Relaxed structures: CrFeO3

In CrFeO3, every Cr atom was replaced by V or Ni. Each began in the structure of CrFeO3, and the atoms and the lattice relaxed within its symmetry.

VFeO3 (R3), held on the lattice of CrFeO3, spin-polarized, relaxed in PBE (GPAW):
{"group": "R3", "cell": {"a": 5.024, "c": 13.693}, "sites": [["Fe", "3a", 0, 0, 0.1036], ["Fe", "3a", 0, 0, 0.8965], ["O", "9b", 0.0001, 0.3235, 0], ["O", "9b", 0.0001, 0.7002, 0.5], ["V", "3a", 0, 0, 0.4003], ["V", "3a", 0, 0, 0.5996]]}
